Relaxed structures: BaCa2ZnSe4

The amount of Lu in BaCa2ZnSe4 was varied, by putting it in place of one Ba atom in cells of 48 and 32 atoms. In each cell the atoms and the lattice relaxed.

BaCa2ZnSe4 (Cmcm), relaxed in PBEsol:
{"group": "Cmcm", "cell": {"a": 4.166, "b": 14.087, "c": 14.397}, "sites": [["Ba", "4c", 0, 0.1153, 0.75], ["Ca", "8f", 0, 0.3707, 0.5535], ["Se", "4a", 0, 0, 0], ["Se", "4c", 0, 0.4384, 0.75], ["Se", "8f", 0, 0.2654, 0.1185], ["Zn", "4c", 0, 0.1593, 0.25]]}

BaCa2ZnSe4 (Cmcm), relaxed in CAM-B3LYP:
{"group": "Cmcm", "cell": {"a": 4.23, "b": 14.373, "c": 14.699}, "sites": [["Ba", "4c", 0, 0.1142, 0.75], ["Ca", "8f", 0, 0.371, 0.5517], ["Se", "4a", 0, 0, 0], ["Se", "4c", 0, 0.4357, 0.75], ["Se", "8f", 0, 0.2636, 0.1189], ["Zn", "4c", 0, 0.1607, 0.25]]}

BaCa2ZnSe4 (Cmcm), relaxed in HSE06:
{"group": "Cmcm", "cell": {"a": 4.22, "b": 14.288, "c": 14.617}, "sites": [["Ba", "4c", 0, 0.1156, 0.75], ["Ca", "8f", 0, 0.371, 0.5525], ["Se", "4a", 0, 0, 0], ["Se", "4c", 0, 0.4375, 0.75], ["Se", "8f", 0, 0.2643, 0.119], ["Zn", "4c", 0, 0.1594, 0.25]]}

Lu substituting for Ba in BaCa2ZnSe4 (Cmcm), 16.7% Lu, relaxed in r2SCAN:
{"group": "Amm2", "cell": {"a": 14.515, "b": 12.654, "c": 14.094}, "sites": [["Ba", "2a", 0, 0, 0.4471], ["Ba", "4d", 0, 0.1669, 0.9485], ["Ba", "4e", 0.5, 0.1673, 0.7243], ["Ca", "4c", 0.1981, 0, 0.7043], ["Ca", "4c", 0.3053, 0, 0.9635], ["Ca", "8f", 0.1972, 0.1653, 0.206], ["Ca", "8f", 0.3058, 0.1648, 0.4614], ["Lu", "2b", 0.5, 0, 0.1963], ["Se", "2a", 0, 0, 0.7691], ["Se", "2b", 0.5, 0, 0.8981], ["Se", "4c", 0.1321, 0, 0.0684], ["Se", "4c", 0.2326, 0, 0.3422], ["Se", "4c", 0.3698, 0, 0.5979], ["Se", "4d", 0, 0.1675, 0.2697], ["Se", "4e", 0.5, 0.1459, 0.3777], ["Se", "8f", 0.1336, 0.1686, 0.5695], ["Se", "8f", 0.254, 0.167, 0.8342], ["Se", "8f", 0.3773, 0.1524, 0.1084], ["Zn", "2a", 0, 0, 0.1734], ["Zn", "2b", 0.5, 0, 0.4905], ["Zn", "4d", 0, 0.1674, 0.6723], ["Zn", "4e", 0.5, 0.172, 0.985]]}

Lu substituting for Ba in BaCa2ZnSe4 (Cmcm), 16.7% Lu, relaxed in PBEsol:
{"group": "Amm2", "cell": {"a": 14.332, "b": 12.507, "c": 13.907}, "sites": [["Ba", "2a", 0, 0, 0.4481], ["Ba", "4d", 0, 0.1669, 0.9497], ["Ba", "4e", 0.5, 0.1673, 0.7235], ["Ca", "4c", 0.1969, 0, 0.7044], ["Ca", "4c", 0.3064, 0, 0.9633], ["Ca", "8f", 0.1966, 0.1654, 0.2057], ["Ca", "8f", 0.3068, 0.1652, 0.462], ["Lu", "2b", 0.5, 0, 0.1957], ["Se", "2a", 0, 0, 0.7717], ["Se", "2b", 0.5, 0, 0.896], ["Se", "4c", 0.1324, 0, 0.0674], ["Se", "4c", 0.2324, 0, 0.3427], ["Se", "4c", 0.3695, 0, 0.5998], ["Se", "4d", 0, 0.1675, 0.2722], ["Se", "4e", 0.5, 0.1457, 0.3764], ["Se", "8f", 0.1336, 0.1684, 0.5683], ["Se", "8f", 0.2548, 0.1671, 0.8337], ["Se", "8f", 0.3773, 0.1534, 0.108], ["Zn", "2a", 0, 0, 0.1749], ["Zn", "2b", 0.5, 0, 0.4912], ["Zn", "4d", 0, 0.1674, 0.6739], ["Zn", "4e", 0.5, 0.1735, 0.9825]]}

Lu substituting for Ba in BaCa2ZnSe4 (Cmcm), 16.7% Lu, relaxed in HSE06:
{"group": "Amm2", "cell": {"a": 14.551, "b": 12.675, "c": 14.113}, "sites": [["Ba", "2a", 0, 0, 0.4476], ["Ba", "4d", 0, 0.1669, 0.9499], ["Ba", "4e", 0.5, 0.1673, 0.7233], ["Ca", "4c", 0.1982, 0, 0.7046], ["Ca", "4c", 0.3055, 0, 0.9633], ["Ca", "8f", 0.1972, 0.1655, 0.2059], ["Ca", "8f", 0.3051, 0.1643, 0.4609], ["Lu", "2b", 0.5, 0, 0.1953], ["Se", "2a", 0, 0, 0.771], ["Se", "2b", 0.5, 0, 0.8966], ["Se", "4c", 0.1318, 0, 0.0684], ["Se", "4c", 0.2312, 0, 0.3422], ["Se", "4c", 0.3699, 0, 0.5978], ["Se", "4d", 0, 0.1677, 0.2711], ["Se", "4e", 0.5, 0.1472, 0.3777], ["Se", "8f", 0.1331, 0.1684, 0.5696], ["Se", "8f", 0.2544, 0.1671, 0.8341], ["Se", "8f", 0.3776, 0.1528, 0.108], ["Zn", "2a", 0, 0, 0.1748], ["Zn", "2b", 0.5, 0, 0.4896], ["Zn", "4d", 0, 0.1671, 0.6738], ["Zn", "4e", 0.5, 0.1721, 0.9836]]}

Lu substituting for Ba in BaCa2ZnSe4 (Cmcm), 25% Lu, spin-polarized, relaxed in r2SCAN:
32
Lattice="2.104 6.9608 0 -8.4537 0.0106 0 4.2268 -0.0053 14.5147" pbc="T T T"
Se -0.009 0.053 0.217
Ca -0.002 5.149 0.835
Ca -4.227 5.185 0.796
Se -2.351 3.086 1.837
Se -6.168 3.196 1.873
Ba -0.029 1.499 3.629
Lu -4.301 1.858 3.629
Zn -2.177 4.731 3.629
Zn 2.14 4.998 3.629
Se -0.274 6.23 3.629
Se -3.952 6.375 3.629
Se -2.351 3.086 5.42
Se 2.286 3.185 5.385
Ca -0.002 5.149 6.423
Ca -4.227 5.185 6.462
Se -0.009 0.053 7.04
Se -2.098 6.827 7.449
Ca 2.139 1.777 8.017
Ca -2.122 1.78 8.057
Se 0.042 3.674 8.917
Se -4.258 3.693 8.976
Ba -2.106 5.372 10.742
Se -2.103 0.897 10.892
Se 2.123 0.891 10.88
Zn -4.217 2.213 10.903
Zn 0.01 2.208 10.869
Ba 2.121 5.367 11.031
Se -0.032 3.688 12.796
Se 4.269 3.669 12.855
Ca 2.105 1.774 13.715
Ca -2.087 1.782 13.755
Se 2.128 6.822 14.323

Lu substituting for Ba in BaCa2ZnSe4 (Cmcm), 25% Lu, spin-polarized, relaxed in PBEsol:
32
Lattice="2.0788 6.8724 0 -8.3483 0.0092 0 4.1741 -0.0046 14.3401" pbc="T T T"
Se -0.012 0.072 0.261
Ca -4.174 5.118 0.804
Ca -0.001 5.073 0.847
Se -2.314 3.03 1.804
Se -6.1 3.154 1.854
Ba -0.027 1.496 3.585
Lu -4.237 1.828 3.585
Zn -2.151 4.664 3.585
Zn 2.111 4.968 3.585
Se -0.284 6.189 3.585
Se -3.914 6.305 3.585
Se 2.248 3.145 5.316
Se -2.314 3.03 5.366
Ca -0.001 5.073 6.323
Ca -4.174 5.118 6.366
Se -0.012 0.072 6.909
Se -2.068 6.732 7.37
Ca 2.112 1.755 7.922
Ca -2.09 1.756 7.976
Se 0.049 3.645 8.813
Se -4.209 3.66 8.861
Ba -2.077 5.287 10.605
Se 2.099 0.848 10.744
Zn 0.012 2.168 10.742
Se -2.075 0.852 10.767
Zn -4.162 2.172 10.768
Ba 2.097 5.283 10.905
Se -0.034 3.656 12.649
Se 4.223 3.64 12.698
Ca 2.084 1.752 13.534
Ca -2.062 1.759 13.588
Se 2.106 6.728 14.14
